Crystal record: SnBi2SeS2 (Immm)

This crystal was modelled from SnBi2Se3 (Immm; itself made from BiSe by substitution) by replacing 66.7% of the Se by S in an ordered pattern.

PBE: plane-wave DFT (VASP), gave the structure

Computing times, on virtual CPUs of a shared server
Method | k-points | One run
PBE (VASP) | 9×9×9 | 2.7 min on 2 CPUs
SCAN (VASP) | 9×9×9 | 5.3 min on 2 CPUs
One run is the wall time to compute the 6-atom cell from scratch, at fixed geometry with those k-points, plus any analysis of its bands, orbitals and charges, which differs between methods.

A machine-learned potential finds that this structure, once disturbed, distorts and gains at least 48 meV per atom. The density of states is a broadened average over interpolated bands, and can be 20% or more from the value at the Fermi level itself. The formation energy's elemental references include the S8 molecule.

Property | PBE
Formation energy (eV/atom) | −0.197
Volume per atom (Å³) | 26.46
Density of states within 0.4 eV of E_F (states/eV per atom) | 0.45

It has no band gap in PBE, and the states at the Fermi level are mainly Bi p. The machine-learned potential MACE-MPA-0 has no result, as it relaxes the crystal to another structure.

{"space_group": "Immm (No. 71)", "abc_angstrom": [4.583, 5.992, 11.561], "angles": [90, 90, 90], "sites": [["S", "4j", 0, 0.5, 0.1686], ["Se", "2b", 0.5, 0, 0], ["Sn", "2c", 0, 0, 0.5], ["Bi", "4i", 0, 0, 0.1751]]}